Relaxed structures: NbAs

In NbAs, every Nb atom was replaced by Mo, Ta or W. Each began in the structure of NbAs, and the atoms and the lattice relaxed within its symmetry.

WAs (I41md), relaxed in LDA (VASP):
{"group": "I4_1md", "cell": {"a": 3.33, "c": 11.418}, "sites": [["As", "4a", 0, 0, 0.8325], ["W", "4a", 0, 0, 0.2505]]}

MoAs (I41md), held on the lattice of NbAs, relaxed in LDA (VASP):
{"group": "I4_1md", "cell": {"a": 3.422, "c": 11.549}, "sites": [["As", "4a", 0, 0, 0.8322], ["Mo", "4a", 0, 0, 0.2508]]}
